Tetragonal MgZn4S3Se2 from first principles

This crystal was modelled from CdZn4S3Se2 (I-4m2; itself made from ZnS by substitution) by replacing Cd by Mg.

VASP relaxed the cell in PBEsol, with PBE PAW potentials (Mg, S, Zn, Se), a 450 eV cutoff, Gaussian smearing of 0.02 eV. That geometry also served for the hybrid HSE06 (VASP). A copy was also relaxed with the machine-learned potential PET-MAD-S 1.6 and r2SCAN (VASP).

Computing times, on virtual CPUs of a shared Intel Xeon server
Method | k-points | One run
PBEsol (VASP) | 6×6×6 | 2.4 min on 1 CPU
r2SCAN (VASP) | 6×6×6 | 4.7 min on 4 CPUs
DD-r2SCANH (VASP) | 3×3×3 | 5.3 min on 4 CPUs
HSE06 (VASP) | 3×3×3 | 6.8 min on 4 CPUs
PET-MAD-S 1.6 | n/a | under 1 s on 1 CPU
One run is the wall time to compute the 10-atom cell from scratch, at fixed geometry with those k-points, plus any analysis of its bands, orbitals and charges, which differs between methods. One run of DD-r2SCANH (VASP) leaves out the run for its permittivity.

The formation energy's elemental references include the S8 molecule.

The crystal is tetragonal, I-4m2 (No. 119), with a = 3.898 Å, c = 27.780 Å. Its sites are S 4f (0, 1/2, 0.1569), 2d (1/2, 0, 1/4); Zn 4e (0, 0, 0.3896), 4e (0, 0, 0.2035); Se 4f (1/2, 0, 0.0582); Mg 2a (0, 0, 0). Mg has 4 Se at 2.53 Å.

Band gap (eV): PBEsol gives 1.90, HSE06 gives 3.21, r2SCAN gives 2.56
Formation energy (eV/atom): PBEsol gives −0.844, PET-MAD-S 1.6 gives −1.064, r2SCAN gives −1.032
Volume per atom (Å³): PBEsol gives 21.11, PET-MAD-S 1.6 gives 21.41, r2SCAN gives 21.37
Bulk modulus (GPa): PBEsol gives 68, PET-MAD-S 1.6 gives 66
Harmonic-mean electron mass (m_e): PBEsol gives 0.152, r2SCAN gives 0.183
Harmonic-mean hole mass (m_e): PBEsol gives 0.38, r2SCAN gives 0.42
Shear modulus (GPa): PBEsol gives 27, PET-MAD-S 1.6 gives 28

In PBEsol the gap is direct; the valence edge is mainly Se p and S p; the conduction edge is mainly Zn s and S s.

At 0 K, PBEsol finds no imaginary vibration at the zone centre.